Computed properties of Fe4CoGa2 (R-3m)

The starting structure is a calculated one from the Alexandria database (agm005931735).

VASP relaxed the cell in PBEsol, with PBE PAW potentials (Fe, Co, Ga_d), a 450 eV cutoff, Gaussian smearing of 0.1 eV. That geometry also served for r2SCAN-L (VASP). A copy was also relaxed with the machine-learned potential MACE-MPA-0.

Computing times, on virtual CPUs of a shared Intel Xeon server
Method | k-points | One run
PBEsol (VASP) | 11×11×11 | not given
r2SCAN-L (VASP) | 11×11×11 | not given
r2SCAN (GPAW) | 11×11×11 | 20 min on 8 CPUs
MACE-MPA-0 | n/a | under 1 s on 1 CPU
PBEsol+DMFT (w2dynamics) | 10×10×10 | not given
One run is the wall time to compute the 7-atom cell from scratch, at fixed geometry with those k-points, plus any analysis of its bands, orbitals and charges, which differs between methods. DMFT's k-points and times are for primitive cells, which can have fewer atoms, and one run covers its bands and all the iterations of its loop.

The anisotropy is the energy with the spins across an axis, as a mean over such directions, less that with them along it. Here that axis is the crystal's main axis of symmetry. It is the spin-orbit part alone, with no dipolar or shape energy, for a perfectly ordered crystal at 0 K, from the magnetic force theorem on a finer k-mesh than the one listed (in the first method, 18×18×18). In tests on 17 metals, PBEsol gave the measured sign for 16, but came within a factor of two for only 10. r2SCAN-L is an orbital-free form of r2SCAN, which takes the density's Laplacian in place of the kinetic energy density. The spins were started parallel, and another order may lie lower.

data_Fe4CoGa2
_symmetry_space_group_name_H-M 'R-3m'
_symmetry_Int_Tables_number 166
_cell_length_a 3.988
_cell_length_b 3.988
_cell_length_c 17.394
_cell_angle_alpha 90
_cell_angle_beta 90
_cell_angle_gamma 120
loop_
_atom_site_label
_atom_site_fract_x
_atom_site_fract_y
_atom_site_fract_z
Fe1 0 0 0.1397
Fe2 0 0 0.4331
Co1 0 0 0
Ga1 0 0 0.2824

Property | Method and value
Formation energy (eV/atom) | PBEsol gives −0.161, MACE-MPA-0 gives −0.140
Spin moment per atom (μB) | PBEsol gives 1.23, r2SCAN-L gives 1.33
Volume per atom (Å³) | PBEsol gives 11.41, MACE-MPA-0 gives 12.25
Magnetocrystalline anisotropy (positive for an easy axis), in meV/atom | PBEsol gives 0.067

It has no band gap in PBEsol, and the states at the Fermi level are mainly Fe d and Co d. Dynamical mean-field theory (PBEsol+DMFT in w2dynamics; U = 7.3 eV and J = 0.88 eV on Co d; U = 6.6 eV and J = 0.82 eV on Fe d) describes the paramagnet at 600 K. Such results depend on U and J. The paramagnet is a bad metal, in which d electrons of Fe scatter too strongly to form quasiparticles, so it has no mass enhancement. It has unscreened d moments of up to 1.9 μB.

At 0 K, MACE-MPA-0 finds no imaginary vibration in a supercell of 56 atoms.